Relaxed structures: SrLa2Se4

In SrLa2Se4, every Sr atom was replaced by Ca or Ba. Each began in the structure of SrLa2Se4, and the atoms and the lattice relaxed within its symmetry.

CaLa2Se4 (Fd-3m), relaxed in PBEsol:
{"group": "Fd-3m", "origin": 2, "cell": {"a": 12.313}, "sites": [["Ca", "8a", 0.125, 0.125, 0.125], ["La", "16d", 0, 0, 0.5], ["Se", "32e", 0.0082, 0.0082, 0.7418]]}

BaLa2Se4 (Fd-3m), relaxed in PBEsol:
{"group": "Fd-3m", "origin": 2, "cell": {"a": 12.686}, "sites": [["Ba", "8a", 0.125, 0.125, 0.125], ["La", "16d", 0, 0, 0.5], ["Se", "32e", 0.0154, 0.0154, 0.7346]]}

CaLa2Se4 (Fd-3m), held on the lattice of SrLa2Se4, relaxed in r2SCAN:
{"group": "Fd-3m", "origin": 2, "cell": {"a": 12.654}, "sites": [["Ca", "8a", 0.125, 0.125, 0.125], ["La", "16d", 0, 0, 0.5], ["Se", "32e", 0.0089, 0.0089, 0.7411]]}

CaLa2Se4 (Fd-3m), held on the lattice of SrLa2Se4, relaxed in PBEsol:
{"group": "Fd-3m", "origin": 2, "cell": {"a": 12.503}, "sites": [["Ca", "8a", 0.125, 0.125, 0.125], ["La", "16d", 0, 0, 0.5], ["Se", "32e", 0.0091, 0.0091, 0.7409]]}
